Relaxed structures: HfRh4Zn2Al

In HfRh4Zn2Al, one Rh atom in 16 was replaced by Ag or Pt. All runs used one cell of 32 atoms, in which the atoms and the lattice relaxed.

HfRh4Zn2Al (P4/mmm), relaxed in PBEsol (our DFT code):
{"group": "P4/mmm", "cell": {"a": 4.272, "c": 6.128}, "sites": [["Al", "1d", 0.5, 0.5, 0.5], ["Hf", "1a", 0, 0, 0], ["Rh", "4i", 0, 0.5, 0.2623], ["Zn", "1b", 0, 0, 0.5], ["Zn", "1c", 0.5, 0.5, 0]]}

HfRh4Zn2Al (P4/mmm), relaxed in BEEF-vdW (VASP):
{"group": "P4/mmm", "cell": {"a": 4.344, "c": 6.225}, "sites": [["Al", "1d", 0.5, 0.5, 0.5], ["Hf", "1a", 0, 0, 0], ["Rh", "4i", 0, 0.5, 0.2617], ["Zn", "1b", 0, 0, 0.5], ["Zn", "1c", 0.5, 0.5, 0]]}

HfRh4Zn2Al (P4/mmm), relaxed in HSE06 (our DFT code):
{"group": "P4/mmm", "cell": {"a": 4.295, "c": 6.138}, "sites": [["Al", "1d", 0.5, 0.5, 0.5], ["Hf", "1a", 0, 0, 0], ["Rh", "4i", 0, 0.5, 0.2623], ["Zn", "1b", 0, 0, 0.5], ["Zn", "1c", 0.5, 0.5, 0]]}

Ag substituting for Rh in HfRh4Zn2Al (P4/mmm), 1 in 16, relaxed in r2SCAN (our DFT code):
32
Lattice="0 8.5654 0 -8.5707 0 0 4.2854 4.2827 6.2202" pbc="T T T"
Hf -4.285 4.292 0.001
Zn -6.415 6.424 0.007
Zn -2.155 6.424 0.007
Hf -4.285 8.556 0.001
Rh -4.285 2.141 1.62
Rh -6.444 4.27 1.629
Rh -2.127 4.27 1.629
Rh -4.285 6.424 1.636
Rh 0 6.424 1.632
Rh -6.444 8.578 1.629
Rh -2.127 8.578 1.629
Ag 0 2.141 1.674
Zn -4.285 4.286 3.1
Zn 0 4.326 3.136
Al -2.141 6.424 3.109
Al 2.141 6.424 3.109
Zn 0 8.522 3.136
Zn -4.285 8.562 3.1
Al -6.35 10.707 3.159
Al -2.221 10.707 3.159
Rh -2.141 4.28 4.588
Rh 2.141 4.28 4.588
Rh -4.285 6.424 4.591
Rh 0 6.424 4.599
Rh -2.141 8.568 4.588
Rh 2.141 8.568 4.588
Rh -4.285 10.707 4.593
Rh 0 10.707 4.559
Zn -2.121 6.424 6.187
Zn 2.121 6.424 6.187
Hf -4.285 8.62 6.178
Hf -4.285 12.794 6.178

Ag substituting for Rh in HfRh4Zn2Al (P4/mmm), 1 in 16, relaxed in PBEsol (our DFT code):
32
Lattice="0 8.5263 0 -8.5294 0 0 4.2647 4.2632 6.2024" pbc="T T T"
Hf -4.265 4.271 0.001
Zn -6.385 6.395 0.006
Zn -2.144 6.395 0.006
Hf -4.265 8.519 0.001
Rh -4.265 2.132 1.616
Rh -6.412 4.251 1.624
Rh -2.117 4.251 1.624
Rh -4.265 6.395 1.63
Rh 0 6.395 1.628
Rh -6.412 8.539 1.624
Rh -2.117 8.539 1.624
Ag 0 2.132 1.667
Zn -4.265 4.267 3.092
Zn 0 4.303 3.126
Al -2.132 6.395 3.099
Al 2.132 6.395 3.099
Zn -4.265 8.522 3.092
Zn 0 8.487 3.126
Al -6.325 10.658 3.147
Al -2.204 10.658 3.147
Rh 0 10.658 4.549
Rh -2.13 4.261 4.575
Rh 2.13 4.261 4.575
Rh -4.265 6.395 4.577
Rh 0 6.395 4.585
Rh -2.13 8.528 4.575
Rh 2.13 8.528 4.575
Rh -4.265 10.658 4.58
Zn -2.112 6.395 6.172
Zn 2.112 6.395 6.172
Hf -4.265 8.579 6.162
Hf -4.265 12.737 6.162

Ag substituting for Rh in HfRh4Zn2Al (P4/mmm), 1 in 16, relaxed in BEEF-vdW (VASP):
32
Lattice="0 8.6741 0 -8.6763 0 0 4.3382 4.3371 6.3023" pbc="T T T"
Hf -4.338 4.345 0.001
Zn -6.492 6.506 0.008
Zn -2.184 6.506 0.008
Hf -4.338 8.666 0.001
Rh -4.338 2.169 1.638
Rh -6.524 4.324 1.646
Rh -2.152 4.324 1.646
Rh -6.524 8.687 1.646
Rh -2.152 8.687 1.646
Ag 0 2.169 1.69
Rh -4.338 6.506 1.653
Rh 0 6.506 1.65
Zn -4.338 4.343 3.141
Zn -4.338 8.668 3.141
Zn 0 4.381 3.179
Al -2.169 6.506 3.15
Al 2.169 6.506 3.15
Zn 0 8.63 3.179
Al -6.426 10.843 3.203
Al -2.25 10.843 3.203
Rh 0 10.843 4.624
Rh -2.167 4.334 4.652
Rh 2.167 4.334 4.652
Rh -4.338 6.506 4.658
Rh 0 6.506 4.663
Rh -2.167 8.677 4.652
Rh 2.167 8.677 4.652
Rh -4.338 10.843 4.657
Zn -2.146 6.506 6.269
Zn 2.146 6.506 6.269
Hf -4.338 8.736 6.256
Hf -4.338 12.949 6.256

Ag substituting for Rh in HfRh4Zn2Al (P4/mmm), 1 in 16, relaxed in HSE06 (our DFT code):
32
Lattice="0 8.5764 0 -8.5852 0 0 4.2926 4.2882 6.2101" pbc="T T T"
Hf -4.293 4.298 0.001
Zn -6.425 6.432 0.008
Zn -2.16 6.432 0.008
Hf -4.293 8.567 0.001
Rh -4.293 2.144 1.617
Rh -6.456 4.277 1.624
Rh -2.13 4.277 1.624
Rh -4.293 6.432 1.633
Rh 0 6.432 1.628
Rh -6.456 8.588 1.624
Rh -2.13 8.588 1.624
Ag 0 2.144 1.674
Zn -4.293 4.292 3.094
Zn 0 4.335 3.134
Al -2.144 6.432 3.105
Al 2.144 6.432 3.105
Zn 0 8.53 3.134
Zn -4.293 8.572 3.094
Al -6.353 10.721 3.159
Al -2.232 10.721 3.159
Rh -2.145 4.285 4.581
Rh 2.145 4.285 4.581
Rh -4.293 6.432 4.582
Rh 0 6.432 4.593
Rh -2.145 8.58 4.581
Rh 2.145 8.58 4.581
Rh -4.293 10.721 4.584
Rh 0 10.721 4.553
Zn -2.122 6.432 6.175
Zn 2.122 6.432 6.175
Hf -4.293 8.637 6.164
Hf -4.293 12.805 6.164

Pt substituting for Rh in HfRh4Zn2Al (P4/mmm), 1 in 16, relaxed in r2SCAN (our DFT code):
32
Lattice="0 8.5865 0 -8.5781 0 0 4.289 4.2932 6.1693" pbc="T T T"
Hf -4.289 4.296 0.002
Zn -6.43 6.44 0.001
Zn -2.148 6.44 0.001
Hf -4.289 8.583 0.002
Rh -4.289 2.147 1.616
Pt 0 2.147 1.637
Rh -6.44 4.289 1.617
Rh -2.138 4.289 1.617
Rh -4.289 6.44 1.619
Rh 0 6.44 1.615
Rh -6.44 8.591 1.617
Rh -2.138 8.591 1.617
Zn -4.289 4.295 3.08
Zn 0 4.32 3.101
Al -2.143 6.44 3.084
Al 2.143 6.44 3.084
Zn -4.289 8.585 3.08
Zn 0 8.56 3.101
Al -6.408 10.733 3.102
Al -2.17 10.733 3.102
Rh -4.289 6.44 4.549
Rh -4.289 10.733 4.549
Rh 0 10.733 4.545
Rh -2.146 4.292 4.552
Rh 2.146 4.292 4.552
Rh 0 6.44 4.558
Rh -2.146 8.587 4.552
Rh 2.146 8.587 4.552
Hf -4.289 8.611 6.15
Hf -4.289 12.856 6.15
Zn -2.131 6.44 6.153
Zn 2.131 6.44 6.153

Pt substituting for Rh in HfRh4Zn2Al (P4/mmm), 1 in 16, relaxed in PBEsol (our DFT code):
32
Lattice="0 8.5486 0 -8.5408 0 0 4.2704 4.2743 6.1506" pbc="T T T"
Hf -4.27 4.277 0.002
Zn -6.402 6.411 0.001
Zn -2.138 6.411 0.001
Hf -4.27 8.546 0.002
Rh -4.27 2.137 1.61
Pt 0 2.137 1.631
Rh -6.413 4.269 1.613
Rh -2.128 4.269 1.613
Rh -4.27 6.411 1.614
Rh 0 6.411 1.61
Rh -6.413 8.554 1.613
Rh -2.128 8.554 1.613
Zn -4.27 4.276 3.071
Zn 0 4.3 3.091
Al -2.134 6.411 3.074
Al 2.134 6.411 3.074
Zn -4.27 8.547 3.071
Zn 0 8.523 3.091
Al -6.38 10.686 3.093
Al -2.161 10.686 3.093
Rh -2.136 4.274 4.538
Rh 2.136 4.274 4.538
Rh -4.27 6.411 4.536
Rh 0 6.411 4.545
Rh -2.136 8.549 4.538
Rh 2.136 8.549 4.538
Rh -4.27 10.686 4.535
Rh 0 10.686 4.53
Zn -2.123 6.411 6.135
Zn 2.123 6.411 6.135
Hf -4.27 8.573 6.131
Hf -4.27 12.799 6.131

Pt substituting for Rh in HfRh4Zn2Al (P4/mmm), 1 in 16, relaxed in BEEF-vdW (VASP):
32
Lattice="0 8.694 0 -8.6861 0 0 4.3431 4.347 6.2456" pbc="T T T"
Hf -4.343 4.35 0.002
Zn -6.511 6.52 0.001
Zn -2.175 6.52 0.001
Hf -4.343 8.691 0.002
Rh -4.343 2.174 1.632
Rh -6.521 4.342 1.633
Rh -2.165 4.342 1.633
Rh -4.343 6.52 1.635
Rh 0 6.52 1.631
Rh -6.521 8.699 1.633
Rh -2.165 8.699 1.633
Pt 0 2.173 1.651
Zn -4.343 4.348 3.118
Zn 0 4.375 3.14
Al -2.171 6.52 3.122
Al 2.171 6.52 3.122
Zn -4.343 8.693 3.118
Zn 0 8.666 3.14
Al -6.489 10.867 3.141
Al -2.198 10.867 3.141
Rh -2.173 4.346 4.612
Rh 2.173 4.346 4.612
Rh -4.343 6.52 4.61
Rh 0 6.52 4.618
Rh -2.173 8.695 4.612
Rh 2.173 8.695 4.612
Rh -4.343 10.867 4.61
Rh 0 10.867 4.604
Zn -2.157 6.52 6.228
Zn 2.157 6.52 6.228
Hf -4.343 8.719 6.226
Hf -4.343 13.016 6.226

Pt substituting for Rh in HfRh4Zn2Al (P4/mmm), 1 in 16, relaxed in HSE06 (our DFT code):
32
Lattice="0 8.5976 0 -8.5885 0 0 4.2943 4.2988 6.1571" pbc="T T T"
Hf -4.294 4.302 0.003
Zn -6.437 6.448 0.002
Zn -2.151 6.448 0.002
Hf -4.294 8.595 0.003
Rh -4.294 2.149 1.611
Pt 0 2.149 1.632
Rh -6.449 4.293 1.613
Rh -2.14 4.293 1.613
Rh -4.294 6.448 1.615
Rh 0 6.448 1.611
Rh -6.449 8.604 1.613
Rh -2.14 8.604 1.613
Zn -4.294 4.301 3.074
Zn 0 4.326 3.094
Al -2.146 6.448 3.078
Al 2.146 6.448 3.078
Zn -4.294 8.595 3.074
Zn 0 8.571 3.094
Al -6.412 10.747 3.099
Al -2.176 10.747 3.099
Rh -2.148 4.298 4.543
Rh 2.148 4.298 4.543
Rh -4.294 6.448 4.544
Rh -2.148 8.599 4.543
Rh 2.148 8.599 4.543
Rh -4.294 10.747 4.54
Rh 0 10.747 4.535
Rh 0 6.448 4.55
Zn -2.134 6.448 6.141
Zn 2.134 6.448 6.141
Hf -4.294 8.626 6.136
Hf -4.294 12.868 6.136
